Relaxed structures: Ta3Ru3GeSi2

In Ta3Ru3GeSi2, a fraction x of the Ta atoms was replaced by Nb. Every composition used one cell of 9 atoms with 3 of these sites, and the atoms and the lattice relaxed.

Ta3Ru3GeSi2 (P-62m), relaxed in N12 (VASP):
{"group": "P-62m", "cell": {"a": 6.339, "c": 3.81}, "sites": [["Ge", "1a", 0, 0, 0], ["Ru", "3g", 0, 0.7472, 0.5], ["Si", "2d", "1/3", "2/3", 0.5], ["Ta", "3f", 0, 0.4254, 0]]}

Ta2NbRu3GeSi2 (Amm2), unstable to distortion according to a learned potential, relaxed in PBEsol (our DFT code):
{"group": "Amm2", "cell": {"a": 3.824, "b": 10.924, "c": 6.337}, "sites": [["Ge", "2a", 0, 0, 0.0016], ["Nb", "2a", 0, 0, 0.4253], ["Ru", "2b", 0.5, 0, 0.751], ["Ru", "4e", 0.5, 0.1268, 0.1256], ["Si", "4e", 0.5, 0.1657, 0.4998], ["Ta", "4d", 0, 0.2135, 0.7856]]}

Ta2NbRu3GeSi2 (Amm2), unstable to distortion according to a learned potential, relaxed in N12 (VASP):
{"group": "Amm2", "cell": {"a": 3.806, "b": 10.969, "c": 6.366}, "sites": [["Ge", "2a", 0, 0, 0.0018], ["Nb", "2a", 0, 0, 0.4234], ["Ru", "2b", 0.5, 0, 0.7505], ["Ru", "4e", 0.5, 0.1273, 0.1258], ["Si", "4e", 0.5, 0.1658, 0.5], ["Ta", "4d", 0, 0.2125, 0.7865]]}

TaNb2Ru3GeSi2 (Amm2), unstable to distortion according to a learned potential, relaxed in PBEsol (our DFT code):
{"group": "Amm2", "cell": {"a": 3.821, "b": 10.988, "c": 6.317}, "sites": [["Ge", "2a", 0, 0, 0.9983], ["Nb", "4d", 0, 0.213, 0.7878], ["Ru", "2b", 0.5, 0, 0.7462], ["Ru", "4e", 0.5, 0.1247, 0.1261], ["Si", "4e", 0.5, 0.1675, 0.5003], ["Ta", "2a", 0, 0, 0.4271]]}

TaNb2Ru3GeSi2 (Amm2), unstable to distortion according to a learned potential, relaxed in N12 (VASP):
{"group": "Amm2", "cell": {"a": 3.802, "b": 11.039, "c": 6.345}, "sites": [["Ge", "2a", 0, 0, 0.9982], ["Nb", "4d", 0, 0.212, 0.7888], ["Ru", "2b", 0.5, 0, 0.7453], ["Ru", "4e", 0.5, 0.1249, 0.1266], ["Si", "4e", 0.5, 0.1674, 0.5001], ["Ta", "2a", 0, 0, 0.4253]]}

Nb3Ru3GeSi2 (P-62m), unstable to distortion according to a learned potential, relaxed in PBEsol (our DFT code):
{"group": "P-62m", "cell": {"a": 6.339, "c": 3.818}, "sites": [["Ge", "1a", 0, 0, 0], ["Nb", "3f", 0, 0.4255, 0], ["Ru", "3g", 0, 0.7492, 0.5], ["Si", "2d", "1/3", "2/3", 0.5]]}

Nb3Ru3GeSi2 (P-62m), unstable to distortion according to a learned potential, relaxed in N12 (VASP):
{"group": "P-62m", "cell": {"a": 6.368, "c": 3.799}, "sites": [["Ge", "1a", 0, 0, 0], ["Nb", "3f", 0, 0.4237, 0], ["Ru", "3g", 0, 0.7485, 0.5], ["Si", "2d", "1/3", "2/3", 0.5]]}
